Computed properties of PtNi3Ge4 (P21/m)

PtNi3Ge4 was derived from PdNi3Ge4 (P21/m; itself made from NiGe by substitution) by replacing Pd by Pt.

The geometry is from PBE (VASP, 500 eV cutoff) under symmetry constraints. Values from the machine-learned potential MACE-MPA-0 follow a separate relaxation.

Computing times, on virtual CPUs of a shared server
Method | k-points | One run
PBE (VASP) | 5×9×3 | 2.9 min on 8 CPUs
r2SCAN (VASP) | 5×9×3 | 4.9 min on 16 CPUs
MACE-MPA-0 | n/a | under 1 s on 1 CPU
One run is the wall time to compute the 16-atom cell from scratch, at fixed geometry with those k-points, plus any analysis of its bands, orbitals and charges, which differs between methods.

The density of states is a broadened average over interpolated bands, and can be 20% or more from the value at the Fermi level itself. The properties listed below are for a state with no moment on Ni.

The crystal is monoclinic (P21/m). Its primitive cell in fractional coordinates:
a, b, c = 5.964, 3.557, 10.981 Å; α, β, γ = 90°, 90.11°, 90°
Ni 0.6949 0.75 0.2516
Ni 0.8109 0.75 0.0021
Ni 0.1907 0.25 0.496
Ni 0.3051 0.25 0.7484
Ni 0.8093 0.75 0.504
Ni 0.1891 0.25 0.9979
Ge 0.0706 0.75 0.3474
Ge 0.9016 0.25 0.15
Ge 0.4208 0.75 0.0896
Ge 0.5998 0.25 0.4101
Ge 0.0984 0.75 0.85
Ge 0.9294 0.25 0.6526
Ge 0.4002 0.75 0.5899
Ge 0.5792 0.25 0.9104
Pt 0.3107 0.25 0.249
Pt 0.6893 0.75 0.751

At 0 K, MACE-MPA-0 finds no imaginary vibration in a supercell of 64 atoms.

Property | Method and value
Formation energy (eV/atom) | PBE gives −0.346, MACE-MPA-0 gives −0.340
Volume per atom (Å³) | PBE gives 14.56, MACE-MPA-0 gives 14.59
Bulk modulus (GPa) | MACE-MPA-0 gives 123
Density of states within 0.4 eV of E_F (states/eV per atom) | PBE gives 0.34

It has no band gap in PBE.